Trigonal Na4AgCl5 from first principles

The starting structure is a calculated one from the Alexandria database (agm003655142).

We optimised the atoms and lattice with plane-wave HSE06 in our DFT code, keeping the symmetry. We then ran TASK (VASP) on the result. For comparison we relaxed it with r2SCAN (our DFT code) and the machine-learned potential PET-OMAD-S.

Computing times, on virtual CPUs of a shared AMD EPYC server
Method | k-points | One run
HSE06 (our DFT code) | 7×7×7 | 47 s on 8 CPUs
r2SCAN (our DFT code) | 7×7×7 | 63 s on 1 CPU
TASK (VASP) | 7×7×7 | not given
LAK (VASP) | 7×7×7 | not given
DD-r2SCANH (VASP) | 4×4×4 | not given
PET-OMAD-S | n/a | under 1 s on 1 CPU
One run is the wall time to compute the 10-atom cell from scratch, at fixed geometry with those k-points, plus any analysis of its bands, orbitals and charges, which differs between methods. One run of DD-r2SCANH (VASP) leaves out the run for its permittivity.

TASK is a meta-GGA for band gaps, whose exchange depends strongly on the kinetic energy density, with LDA correlation.

The crystal is trigonal (R-3m). Its primitive cell in POSCAR format:
Na4AgCl5
1.0
2.0006 3.4651 0
-2.0006 3.4651 0
0 -2.3101 16.2152
Na Cl Ag
4 5 1
Direct
0.2002 0.2002 0.6006
0.7998 0.7998 0.3994
0.3994 0.3994 0.1982
0.6006 0.6006 0.8018
0.5 0.5 0.5
0.0996 0.0996 0.2989
0.9004 0.9004 0.7011
0.3005 0.3005 0.9015
0.6995 0.6995 0.0985
0 0 0

Na has 6 Cl at 2.82 to 2.83 Å; Ag has 6 Cl at 2.81 Å.

Property | Method and value
Band gap (eV) | HSE06 gives 4.54, r2SCAN gives 3.64, TASK gives 4.92
Formation energy (eV/atom) | HSE06 gives −1.673, r2SCAN gives −1.803, PET-OMAD-S gives −1.547
Volume per atom (Å³) | HSE06 gives 22.48, r2SCAN gives 21.92, PET-OMAD-S gives 21.68
Bulk modulus (GPa) | PET-OMAD-S gives 28
Harmonic-mean electron mass (m_e) | r2SCAN gives 0.532, TASK gives 0.808
Shear modulus (GPa) | PET-OMAD-S gives 14

In HSE06 the gap is direct. The hybrid DD-r2SCANH in the program VASP disagrees on the band gap, giving 6.63 eV.

At 0 K, HSE06 finds no imaginary vibration at the zone centre.